Relaxed structures: NbPS

One point defect at a time was put into NbPS: P vacancy; Nb vacancy. The perfect cell has 30 atoms. Its lattice was held, and the atoms relaxed.

NbPS (Immm), relaxed in PBEsol (Quantum ESPRESSO):
{"group": "Immm", "cell": {"a": 3.39, "b": 4.685, "c": 11.904}, "sites": [["Nb", "4j", 0, 0.5, 0.1247], ["P", "4h", 0, 0.2627, 0.5], ["S", "4i", 0, 0, 0.2119]]}

A neutral P vacancy in NbPS (Immm), 30-atom cell, relaxed in PBEsol (Quantum ESPRESSO):
29
Lattice="5.0846 2.3425 -5.9522 5.0846 2.3425 5.9522 6.7795 -4.6851 0" pbc="T T T"
Nb 8.439 -0.029 -4.408
S 8.5 2.322 -3.451
S 8.479 -2.357 -3.439
S 5.1 2.344 -3.433
S 6.739 -0.017 -2.479
S 10.163 0.002 -2.534
Nb 6.792 -2.369 -1.521
Nb 10.172 -2.331 -1.498
Nb 6.781 2.352 -1.483
Nb 10.184 2.362 -1.48
P 8.509 -3.582 0
P 5.066 -3.352 0
P 11.859 -1.19 0
P 1.754 -1.125 0
P 8.423 -1.106 0
P 5.079 1.032 0
P 8.486 1.137 0
P 11.839 1.081 0
P 8.485 3.658 0
Nb 6.792 -2.369 1.521
Nb 10.172 -2.331 1.498
Nb 6.781 2.352 1.483
Nb 10.184 2.362 1.48
S 6.739 -0.017 2.479
S 10.163 0.002 2.534
S 8.479 -2.357 3.439
S 5.1 2.344 3.433
S 8.5 2.322 3.451
Nb 8.439 -0.029 4.408

A neutral Nb vacancy in NbPS (Immm), 30-atom cell, relaxed in PBEsol (Quantum ESPRESSO):
{"group": "C2", "cell": {"a": 11.197, "b": 11.904, "c": 8.241, "beta": 120.62}, "sites": [["Nb", "2a", 0, 0.0832, 0], ["Nb", "4c", 0.1007, 0.8271, 0.3976], ["Nb", "4c", 0.1023, 0.572, 0.3962], ["Nb", "4c", 0.2, 0.3296, 0.7995], ["Nb", "4c", 0.2032, 0.0696, 0.8021], ["P", "4c", 0.0006, 0.2006, 0.2557], ["P", "4c", 0.096, 0.6996, 0.1405], ["P", "4c", 0.1049, 0.6977, 0.6589], ["P", "4c", 0.1906, 0.1996, 0.5426], ["P", "4c", 0.2045, 0.2021, 0.0538], ["S", "2b", 0, 0.4148, 0.5], ["S", "2b", 0, 0.9853, 0.5], ["S", "4c", 0.0944, 0.4857, 0.9007], ["S", "4c", 0.0987, 0.9149, 0.903], ["S", "4c", 0.1982, 0.9924, 0.2997], ["S", "4c", 0.2021, 0.4052, 0.3038]]}
